Relaxed structures: MgCoO3

Films of MgCoO3 were cut with (0001) or (10-11) faces. Each has the bulk's composition, and bare surfaces. Indices refer to the conventional cell of the ordered crystal (R-3). The in-plane lattice was held at the bulk's, and all atoms relaxed.

MgCoO3 (R-3), spin-polarized, relaxed in r2SCAN:
{"group": "R-3", "cell": {"a": 4.882, "c": 13.517}, "sites": [["Co", "6c", 0, 0, 0.3393], ["Mg", "6c", 0, 0, 0.1397], ["O", "18f", 0.0162, 0.6354, 0.9231]]}

MgCoO3 (R-3), spin-polarized, relaxed in PBEsol:
{"group": "R-3", "cell": {"a": 4.889, "c": 13.48}, "sites": [["Co", "6c", 0, 0, 0.3393], ["Mg", "6c", 0, 0, 0.1391], ["O", "18f", 0.0158, 0.3808, 0.9232]]}

The (0001) surface of MgCoO3 (R-3), 9.0 Å film, spin-polarized, relaxed in r2SCAN:
20
Lattice="4.8822 0 0 -2.4411 4.2281 0 0 0 21.2421" pbc="T T F"
O -0.592 1.378 7.267
O 1.544 3.026 7.267
O -0.952 4.052 7.267
Mg 2.441 1.409 7.862
Co 0 2.819 8.141
Co 0 0 8.277
O 0.813 1.479 9.29
O -1.567 2.785 9.29
O 0.754 4.192 9.29
Mg 2.441 1.409 10.543
Mg 0 2.819 10.7
O 1.687 0.036 11.952
O 4.008 1.443 11.952
O 1.628 2.749 11.952
Co 0 0 12.965
Co 2.441 1.409 13.101
Mg 0 2.819 13.38
O 3.393 0.176 13.975
O 0.898 1.202 13.975
O 3.033 2.85 13.975

The (0001) surface of MgCoO3 (R-3), 9.0 Å film, spin-polarized, relaxed in PBEsol:
20
Lattice="4.889 0 0 -2.4445 4.234 0 0 0 21.2421" pbc="T T F"
O -0.56 1.38 7.261
O 1.529 3.059 7.261
O -0.969 4.028 7.261
Mg 2.444 1.411 7.809
Co 0 2.823 8.167
Co 0 0 8.286
O 0.812 1.476 9.288
O -1.572 2.793 9.288
O 0.76 4.199 9.288
Mg 2.444 1.411 10.531
Mg 0 2.823 10.711
O 1.684 0.035 11.954
O 4.016 1.441 11.954
O 1.633 2.758 11.954
Co 0 0 12.956
Co 2.444 1.411 13.075
Mg 0 2.823 13.433
O 3.414 0.206 13.981
O 0.916 1.175 13.981
O 3.004 2.853 13.981

The (10-11) surface of MgCoO3 (R-3), 8.1 Å film, spin-polarized, relaxed in r2SCAN:
20
Lattice="5.3146 0.0081 0 -2.2491 4.3333 0 0 0 20.5862" pbc="T T F"
O -0.302 1.999 6.384
Mg 1.281 0.99 6.973
O 3.447 0.201 7.463
Co 3.859 1.997 7.629
O -1.506 3.829 8.038
O 2.125 2.11 8.32
Co 2.162 3.94 8.872
O -0.493 1.372 9.185
Mg 1.439 0.758 9.737
O 0.738 3.911 10.096
O 3.135 3.6 10.49
Mg -0.631 2.411 10.849
O 1.301 1.798 11.401
Co 1.711 3.571 11.714
O 3.997 1.068 12.266
O 0.065 3.674 12.548
Co 2.264 1.181 12.957
O 2.676 2.977 13.124
Mg -0.473 2.179 13.613
O 1.11 1.17 14.202

The (10-11) surface of MgCoO3 (R-3), 8.1 Å film, spin-polarized, relaxed in PBEsol:
20
Lattice="5.3063 0 0 -2.2522 4.3393 0 0 0 20.5862" pbc="T T F"
O -0.182 2.067 6.434
Mg 1.396 0.977 6.948
O 3.441 0.279 7.438
Co 3.902 2.019 7.624
O -1.485 3.85 8.029
O 2.156 2.167 8.337
Co 2.178 3.952 8.902
O -0.482 1.379 9.2
Mg 1.462 0.771 9.704
O 0.75 3.913 10.083
O 3.106 3.597 10.503
Mg -0.66 2.4 10.882
O 1.284 1.791 11.386
Co 1.677 3.557 11.684
O 3.952 1.003 12.25
O 0.035 3.66 12.557
Co 2.206 1.151 12.962
O 2.667 2.891 13.148
Mg -0.594 2.193 13.638
O 0.984 1.103 14.153
